Relaxed structures: SnGe3Si2N8

One point defect at a time was put into SnGe3Si2N8: N vacancy (site 1 of 8); N vacancy (site 7 of 8); Sn-on-Ge antisite (site 1 of 3). The perfect cell has 28 atoms. Its lattice was held, and the atoms relaxed.

SnGe3Si2N8 (Pm), relaxed in PBEsol (VASP):
{"group": "Pm", "cell": {"a": 7.97, "b": 3.072, "c": 8.073, "beta": 119.42}, "sites": [["Ge", "1a", 0.1592, 0, 0.7615], ["Ge", "1a", 0.2253, 0, 0.3999], ["Ge", "1b", 0.4101, 0.5, 0.17], ["N", "1a", 0.3185, 0, 0.6577], ["N", "1a", 0.3385, 0, 0.0223], ["N", "1a", 0.6954, 0, 0.6391], ["N", "1a", 0.9636, 0, 0.3184], ["N", "1b", 0.0133, 0.5, 0.7011], ["N", "1b", 0.2915, 0.5, 0.3187], ["N", "1b", 0.6725, 0.5, 0.3355], ["N", "1b", 0.7115, 0.5, 0.0088], ["Si", "1b", 0.7617, 0.5, 0.5796], ["Si", "1b", 0.8349, 0.5, 0.2514], ["Sn", "1a", 0.6039, 0, 0.836]]}

A neutral N vacancy (site 1 of 8) in SnGe3Si2N8 (Pm), 28-atom cell, spin-polarized, relaxed in PBEsol (VASP):
27
Lattice="0 -6.1449 0 7.9701 0 -0.0114 3.9752 3.0724 7.027" pbc="T T T"
N 5.401 0 0.203
N 5.52 -3.072 0.294
Ge 5.346 -4.623 1.255
Ge 5.346 -1.521 1.255
Si 2.31 -4.582 1.668
Si 2.31 -1.563 1.668
N 1.493 0 2.057
N 1.519 -3.072 2.167
N 6.883 -4.601 2.28
N 6.883 -1.543 2.28
N 3.894 -4.618 2.385
N 3.894 -1.527 2.385
Ge 7.758 -3.072 2.797
Ge 7.739 0 2.798
Si 4.157 -1.506 4.105
Si 4.157 1.506 4.105
N 4.866 -3.072 4.532
N 7.994 -3.072 4.631
N 4.964 0 4.557
N 10.571 -1.521 4.921
N 10.571 1.521 4.921
Ge 9.679 -3.072 5.387
Ge 9.698 0 5.486
Sn 6.868 0 5.595
Sn 6.378 -3.072 5.89
N 6.494 -1.45 6.991
N 6.494 1.45 6.991

A neutral N vacancy (site 7 of 8) in SnGe3Si2N8 (Pm), 28-atom cell, relaxed in PBEsol (VASP):
27
Lattice="0 -6.1449 0 7.9701 0 -0.0114 3.9752 3.0724 7.027" pbc="T T T"
N 2.29 -4.609 0.071
N 5.338 -3.079 0.136
N 2.301 -1.536 0.066
N 5.338 0.007 0.136
Ge 5.435 -4.609 1.216
Ge 5.386 -1.536 1.185
Si 2.329 -4.609 1.779
Si 2.302 -1.536 1.773
N 6.93 -1.536 2.206
N 1.566 -3.081 2.263
N 3.941 -1.536 2.347
N 1.566 0.009 2.263
N 3.965 -4.609 2.366
Ge 7.725 -3.127 2.779
Ge 7.725 0.054 2.779
Si 4.217 -1.536 4.06
Si 4.208 1.536 4.08
N 4.987 -3.076 4.48
N 4.987 0.003 4.48
N 8.039 -3.057 4.608
N 8.039 -0.016 4.608
N 10.666 -1.536 4.914
N 10.657 1.536 4.918
Ge 9.73 -3.071 5.326
Ge 9.73 -0.001 5.326
Sn 6.487 -3.07 5.885
Sn 6.487 -0.003 5.885

A neutral Sn-on-Ge antisite (site 1 of 3) in SnGe3Si2N8 (Pm), 28-atom cell, relaxed in PBEsol (VASP):
28
Lattice="0 -6.1449 0 7.9701 0 -0.0114 3.9752 3.0724 7.027" pbc="T T T"
N 2.285 -4.641 0.094
N 5.27 -3.072 0.117
N 2.285 -1.504 0.094
N 5.286 0 0.112
Ge 5.323 -4.588 1.14
Ge 5.323 -1.557 1.14
Si 2.338 -4.617 1.798
Si 2.338 -1.528 1.798
N 6.879 -4.506 2.082
N 6.879 -1.639 2.082
N 1.582 -3.072 2.256
N 1.668 0 2.321
N 3.963 -4.593 2.368
N 3.963 -1.552 2.368
Ge 7.761 -3.072 2.733
Sn 7.683 0 2.824
Si 4.237 -1.543 4.079
Si 4.237 1.543 4.079
N 5.005 -3.072 4.504
N 5.03 0 4.466
N 8.059 -3.072 4.553
N 8.037 0 4.768
N 10.687 -1.534 4.938
N 10.687 1.534 4.938
Ge 9.74 -3.072 5.312
Ge 9.75 0 5.356
Sn 6.54 -3.072 5.875
Sn 6.448 0 5.969
